Triclinic In6Te3SeS2 from first principles

In6Te3SeS2 was modelled from In2TeSe (Cm; itself made from InSe by substitution) by replacing 66.7% of the Se by S in an ordered pattern.

The geometry is from r2SCAN+D3(BJ) (500 eV cutoff). Values from the hybrid HSE06+D3(BJ) and rVV10 follow a separate relaxation.

Computing times, on virtual CPUs of a shared AMD EPYC server
Method | k-points | One run
r2SCAN+D3(BJ) | 4×4×3 | 2.4 min on 1 CPU
rVV10 | 4×4×3 | 1.9 min on 1 CPU
HSE06+D3(BJ) | 3×3×2 | 86 s on 2 CPUs
One run is the wall time to compute the 12-atom cell from scratch, at fixed geometry with those k-points, plus any analysis of its bands, orbitals and charges, which differs between methods. Semilocal runs correct the energies, forces and stresses of HSE06+D3(BJ) for a coarse k-mesh, and a single run's time leaves them out.

Spin-orbit coupling is left out of the properties listed below, though the crystal holds Te. The formation energy's elemental references include the S8 molecule. HSE06+D3(BJ): In tests on layered crystals, this functional made a layer's own lattice about 1% too small, and put the layers about 3% too close. The HSE06+D3(BJ) k-mesh is coarse, which can put its gap about 0.05 eV off.

The crystal is triclinic (P1). Its primitive cell in extended XYZ format, in Å:
12
Lattice="-4.195 -5.0576 -0.0602 2.0949 -3.0785 -5.5644 6.2931 -1.977 5.5086" pbc="T T T"
S 2.113 -7.914 -1.905
S 4.177 -4.838 3.659
Se 2.093 -2.717 -1.798
In -0.048 -4.301 -1.257
In 2.098 -6.282 4.219
In 4.236 -4.28 -1.236
In 2.111 -3.644 -4.326
In 4.203 -5.624 1.209
In -0.021 -5.625 1.208
Te 2.088 -7.491 1.626
Te 2.091 -2.451 1.759
Te 0.016 -5.513 -3.853

At 0 K, r2SCAN+D3(BJ) finds no imaginary vibration at the zone centre.

Property | r2SCAN+D3(BJ) | HSE06+D3(BJ) | rVV10
Band gap (eV) | 1.03 | 1.41 | 0.52
Formation energy (eV/atom) | −0.542 | −0.498 | −0.395
Volume per atom (Å³) | 29.32 | 26.94 | 30.29
Bulk modulus (GPa) | n/a | 35 | 25
Harmonic-mean electron mass (m_e) | 0.222 | 0.199 | 0.180
Harmonic-mean hole mass (m_e) | 0.30 | 0.30 | 0.24

In r2SCAN+D3(BJ) the gap is indirect; the valence edge is mainly Te p, In p and S p; the conduction edge is mainly In s and Te p.